Relaxed structures: OsHBr2Cl4

Biaxial strain was applied to OsHBr2Cl4 in the (100) plane. Positive strain is tensile. Indices refer to the conventional cell of the ordered crystal (C2/m). The atoms and the rest of the lattice relaxed, so that the only stress is the imposed one.

OsHBr2Cl4 (C2/m), -1% biaxial strain in the (100) plane, spin-polarized, relaxed in HSE06+D3 (VASP):
{"group": "C2/m", "cell": {"a": 6.715, "b": 10.923, "c": 6.351, "beta": 113.69}, "sites": [["Br", "4i", 0.2172, 0, 0.7563], ["Cl", "8j", 0.2226, 0.1465, 0.228], ["H", "2c", 0, 0, 0.5], ["Os", "2a", 0, 0, 0]]}

OsHBr2Cl4 (C2/m), -1% biaxial strain in the (100) plane, spin-polarized, relaxed in rev-vdW-DF2 (VASP):
{"group": "C2/m", "cell": {"a": 6.339, "b": 10.467, "c": 6.215, "beta": 112.41}, "sites": [["Br", "4i", 0.2373, 0, 0.7521], ["Cl", "8j", 0.2323, 0.1544, 0.2344], ["H", "2c", 0, 0, 0.5], ["Os", "2a", 0, 0, 0]]}

OsHBr2Cl4 (C2/m), -1% biaxial strain in the (100) plane, spin-polarized, relaxed in r2SCAN+D3(BJ) (VASP):
{"group": "C2/m", "cell": {"a": 6.399, "b": 10.552, "c": 6.219, "beta": 112.74}, "sites": [["Br", "4i", 0.2322, 0, 0.7524], ["Cl", "8j", 0.2303, 0.1524, 0.2332], ["H", "2c", 0, 0, 0.5], ["Os", "2a", 0, 0, 0]]}

OsHBr2Cl4 (C2/m), -2% biaxial strain in the (100) plane, spin-polarized, relaxed in HSE06+D3 (VASP):
{"group": "C2/m", "cell": {"a": 6.734, "b": 10.813, "c": 6.287, "beta": 113.47}, "sites": [["Br", "4i", 0.2183, 0, 0.7556], ["Cl", "8j", 0.2211, 0.148, 0.2301], ["H", "2c", 0, 0, 0.5], ["Os", "2a", 0, 0, 0]]}

OsHBr2Cl4 (C2/m), -2% biaxial strain in the (100) plane, spin-polarized, relaxed in rev-vdW-DF2 (VASP):
{"group": "C2/m", "cell": {"a": 6.351, "b": 10.361, "c": 6.152, "beta": 112.06}, "sites": [["Br", "4i", 0.2381, 0, 0.7507], ["Cl", "8j", 0.2311, 0.1558, 0.2357], ["H", "2c", 0, 0, 0.5], ["Os", "2a", 0, 0, 0]]}

OsHBr2Cl4 (C2/m), -2% biaxial strain in the (100) plane, spin-polarized, relaxed in r2SCAN+D3(BJ) (VASP):
{"group": "C2/m", "cell": {"a": 6.409, "b": 10.445, "c": 6.157, "beta": 112.43}, "sites": [["Br", "4i", 0.2332, 0, 0.7512], ["Cl", "8j", 0.2291, 0.1538, 0.2348], ["H", "2c", 0, 0, 0.5], ["Os", "2a", 0, 0, 0]]}

OsHBr2Cl4 (C2/m), -3% biaxial strain in the (100) plane, spin-polarized, relaxed in HSE06+D3 (VASP):
{"group": "C2/m", "cell": {"a": 6.733, "b": 10.703, "c": 6.223, "beta": 113.13}, "sites": [["Br", "4i", 0.2197, 0, 0.7544], ["Cl", "8j", 0.2199, 0.1494, 0.2317], ["H", "2c", 0, 0, 0.5], ["Os", "2a", 0, 0, 0]]}

OsHBr2Cl4 (C2/m), -3% biaxial strain in the (100) plane, spin-polarized, relaxed in rev-vdW-DF2 (VASP):
{"group": "C2/m", "cell": {"a": 6.361, "b": 10.256, "c": 6.089, "beta": 111.74}, "sites": [["Br", "4i", 0.239, 0, 0.7493], ["Cl", "8j", 0.2302, 0.1572, 0.2372], ["H", "2c", 0, 0, 0.5], ["Os", "2a", 0, 0, 0]]}

OsHBr2Cl4 (C2/m), -3% biaxial strain in the (100) plane, spin-polarized, relaxed in r2SCAN+D3(BJ) (VASP):
{"group": "C2/m", "cell": {"a": 6.42, "b": 10.339, "c": 6.094, "beta": 112.12}, "sites": [["Br", "4i", 0.2341, 0, 0.75], ["Cl", "8j", 0.228, 0.1552, 0.2362], ["H", "2c", 0, 0, 0.5], ["Os", "2a", 0, 0, 0]]}

OsHBr2Cl4 (C2/m), -3% biaxial strain in the (100) plane, other dimensions held, spin-polarized, relaxed in HSE06+D3 (VASP):
{"group": "C2/m", "cell": {"a": 6.657, "b": 10.703, "c": 6.223, "beta": 113.3}, "sites": [["Br", "4i", 0.2224, 0, 0.7552], ["Cl", "8j", 0.2224, 0.1495, 0.2326], ["H", "2c", 0, 0, 0.5], ["Os", "2a", 0, 0, 0]]}

OsHBr2Cl4 (C2/m), -3% biaxial strain in the (100) plane, other dimensions held, spin-polarized, relaxed in rev-vdW-DF2 (VASP):
{"group": "C2/m", "cell": {"a": 6.308, "b": 10.256, "c": 6.089, "beta": 112.14}, "sites": [["Br", "4i", 0.2413, 0, 0.751], ["Cl", "8j", 0.2324, 0.1573, 0.2388], ["H", "2c", 0, 0, 0.5], ["Os", "2a", 0, 0, 0]]}

OsHBr2Cl4 (C2/m), -3% biaxial strain in the (100) plane, other dimensions held, spin-polarized, relaxed in r2SCAN+D3(BJ) (VASP):
{"group": "C2/m", "cell": {"a": 6.36, "b": 10.339, "c": 6.094, "beta": 112.43}, "sites": [["Br", "4i", 0.2365, 0, 0.7513], ["Cl", "8j", 0.2303, 0.1553, 0.2376], ["H", "2c", 0, 0, 0.5], ["Os", "2a", 0, 0, 0]]}
